Relaxed structures: Ga2NAs

Films of Ga2NAs with (100) faces were cut to different thicknesses. Each has the bulk's composition, and bare surfaces. Indices refer to the conventional cell of the ordered crystal (Pmn21). The in-plane lattice was held at the bulk's, and all atoms relaxed.

The (100) surface of Ga2NAs (Pmn21), 3.6 Å film, relaxed in r2SCAN (VASP):
8
Lattice="7.3142 0 0 0 4.9692 0 0 0 14.7854" pbc="T T F"
As 6.439 0.179 5.917
N 2.774 0.24 6.94
Ga 4.445 1.085 6.99
Ga 1.062 0.982 7.188
Ga 6.252 3.466 7.597
N 4.54 2.724 7.845
Ga 2.87 3.569 7.796
As 0.875 2.663 8.869

The (100) surface of Ga2NAs (Pmn21), 3.6 Å film, relaxed in PBEsol (VASP):
8
Lattice="7.3193 0 0 0 4.9548 0 0 0 14.7854" pbc="T T F"
As 6.446 0.191 5.907
N 2.775 0.239 6.941
Ga 4.446 1.076 7
Ga 1.064 0.972 7.207
Ga 6.256 3.449 7.579
N 4.544 2.716 7.844
Ga 2.873 3.553 7.785
As 0.873 2.668 8.878

The (100) surface of Ga2NAs (Pmn21), 5.4 Å film, relaxed in r2SCAN (VASP):
12
Lattice="7.3142 0 0 0 4.9692 0 0 0 16.5708" pbc="T T F"
As 6.289 4.888 6.012
N 2.912 0.171 6.706
Ga 1.158 0.826 6.672
Ga 4.443 1.269 6.826
As 0.931 2.628 8.285
N 4.481 2.639 8.285
Ga 6.111 3.788 8.285
Ga 2.973 3.967 8.285
Ga 4.443 1.269 9.744
N 2.912 0.171 9.865
Ga 1.158 0.826 9.898
As 6.289 4.888 10.558

The (100) surface of Ga2NAs (Pmn21), 5.4 Å film, relaxed in PBEsol (VASP):
12
Lattice="7.3193 0 0 0 4.9548 0 0 0 16.5708" pbc="T T F"
As 6.292 4.864 6.011
N 2.921 0.168 6.699
Ga 1.163 0.811 6.689
Ga 4.447 1.269 6.833
As 0.923 2.634 8.285
N 4.479 2.638 8.285
Ga 6.099 3.791 8.285
Ga 2.981 3.964 8.285
Ga 4.447 1.269 9.738
N 2.921 0.168 9.871
Ga 1.163 0.811 9.882
As 6.292 4.864 10.56

The (100) surface of Ga2NAs (Pmn21), 7.1 Å film, relaxed in r2SCAN (VASP):
16
Lattice="7.3142 0 0 0 4.9692 0 0 0 18.3562" pbc="T T F"
As 6.276 4.896 5.964
Ga 1.148 0.768 6.733
N 2.92 0.156 6.797
Ga 4.451 1.235 6.934
Ga 6.103 3.673 8.124
As 0.958 2.594 8.242
N 4.444 2.605 8.322
Ga 2.961 3.95 8.301
N 2.87 0.12 10.034
As 6.356 0.109 10.114
Ga 4.354 1.465 10.055
Ga 1.211 1.188 10.233
Ga 2.863 3.72 11.422
N 4.394 2.641 11.559
Ga 6.166 3.252 11.623
As 1.038 2.412 12.392

The (100) surface of Ga2NAs (Pmn21), 7.1 Å film, relaxed in PBEsol (VASP):
16
Lattice="7.3193 0 0 0 4.9548 0 0 0 18.3562" pbc="T T F"
As 6.28 4.871 5.97
N 2.928 0.155 6.792
Ga 1.152 0.75 6.752
Ga 4.458 1.229 6.949
Ga 6.089 3.67 8.139
As 0.95 2.602 8.235
N 4.439 2.599 8.329
Ga 2.966 3.944 8.301
N 2.88 0.122 10.027
As 6.369 0.124 10.121
Ga 4.353 1.466 10.055
Ga 1.23 1.192 10.217
Ga 2.861 3.707 11.407
N 4.391 2.632 11.564
Ga 6.167 3.227 11.604
As 1.039 2.394 12.386
